Relaxed structures: CdHgZn3S5

Films of CdHgZn3S5 with (11-20) faces were cut to different thicknesses. Each has the bulk's composition, and bare surfaces. Indices refer to the conventional cell of the ordered crystal (R3m). The in-plane lattice was held at the bulk's, and all atoms relaxed.

CdHgZn3S5 (R3m), relaxed in PBEsol (VASP):
{"group": "R3m", "cell": {"a": 3.909, "c": 48.677}, "sites": [["Cd", "3a", 0, 0, 0.1975], ["Hg", "3a", 0, 0, 0.6049], ["S", "3a", 0, 0, 0.0519], ["S", "3a", 0, 0, 0.2488], ["S", "3a", 0, 0, 0.4476], ["S", "3a", 0, 0, 0.6563], ["S", "3a", 0, 0, 0.843], ["Zn", "3a", 0, 0, 0.0043], ["Zn", "3a", 0, 0, 0.4001], ["Zn", "3a", 0, 0, 0.7956]]}

The (11-20) surface of CdHgZn3S5 (R3m), 3.9 Å film, relaxed in PBEsol (VASP):
20
Lattice="16.3817 0 0 -0.9327 6.7056 0 0 0 14.9545" pbc="T T F"
S 11.339 5.329 6.135
S 8.36 2.31 6.201
S 15.451 1.28 6.437
S 1.873 3.842 6.471
S 4.706 6.394 6.473
Cd 9.198 4.473 7.04
Zn 6.371 1.741 7.105
Hg 13.163 0.723 7.205
Zn -0.188 3.274 7.209
Zn 2.644 5.839 7.203
Hg 12.697 4.076 7.749
Zn -0.654 6.627 7.746
Zn 3.11 2.486 7.751
Zn 5.904 5.094 7.849
Cd 9.664 1.12 7.914
S 2.339 0.489 8.483
S 5.173 3.041 8.482
S 14.985 4.632 8.517
S 11.805 1.976 8.819
S 7.894 5.663 8.754

The (11-20) surface of CdHgZn3S5 (R3m), 5.9 Å film, relaxed in PBEsol (VASP):
30
Lattice="16.3817 0 0 -0.9327 6.7056 0 0 0 16.9091" pbc="T T F"
S 8.388 2.236 6.23
S 11.551 5.015 6.152
S 15.676 1.19 6.46
S 1.971 3.768 6.488
S 4.753 6.359 6.476
Cd 9.207 4.501 6.696
Hg 13.345 0.537 6.759
Zn 6.304 1.78 6.93
Zn -0.176 3.321 7.003
Zn 2.619 5.869 6.976
Zn 0.051 0.211 8.455
S 2.384 0.488 8.455
Cd 9.342 1.456 8.455
S 11.868 1.739 8.455
Zn 2.825 2.816 8.455
S 5.165 3.081 8.455
Hg 12.309 4.249 8.455
S 14.974 4.603 8.455
Zn 5.582 5.422 8.455
S 7.905 5.692 8.455
Zn -0.176 3.321 9.906
Zn 2.619 5.869 9.933
Zn 6.304 1.78 9.979
Hg 13.345 0.537 10.15
Cd 9.207 4.501 10.213
S 15.676 1.19 10.449
S 1.971 3.768 10.422
S 4.753 6.359 10.433
S 8.388 2.236 10.679
S 11.551 5.015 10.757

The (11-20) surface of CdHgZn3S5 (R3m), 7.8 Å film, relaxed in PBEsol (VASP):
40
Lattice="16.3817 0 0 -0.9327 6.7056 0 0 0 18.8636" pbc="T T F"
S 11.502 5.105 6.001
S 8.351 2.263 6.126
S 15.68 1.155 6.48
S 1.992 3.757 6.509
S 4.736 6.366 6.506
Cd 9.233 4.474 6.752
Hg 13.342 0.534 6.886
Zn 6.336 1.766 7.007
Zn -0.111 3.245 7.124
Zn 2.638 5.832 7.119
Hg 12.523 4.133 8.059
Cd 9.441 1.384 8.193
Zn 0.072 0.141 8.396
Zn 2.89 2.745 8.372
Zn 5.64 5.373 8.373
S 11.918 1.738 8.545
S 5.205 3.048 8.519
S 15.037 4.539 8.523
S 7.944 5.661 8.499
S 2.397 0.443 8.556
S 15.503 1.186 10.34
S 1.931 3.796 10.307
S 11.452 5.091 10.319
S 4.739 6.401 10.345
S 8.411 2.309 10.365
Zn 6.106 2.02 10.491
Zn -0.395 3.494 10.467
Zn 2.423 6.098 10.492
Cd 8.975 4.737 10.671
Hg 12.989 0.78 10.805
Zn 3.105 2.479 11.744
Zn -0.577 6.598 11.739
Zn 5.869 5.119 11.856
Hg 12.876 3.887 11.977
Cd 9.699 1.122 12.112
S 2.459 0.404 12.355
S 5.202 3.013 12.358
S 15.214 4.508 12.384
S 7.884 5.616 12.737
S 11.968 1.752 12.862
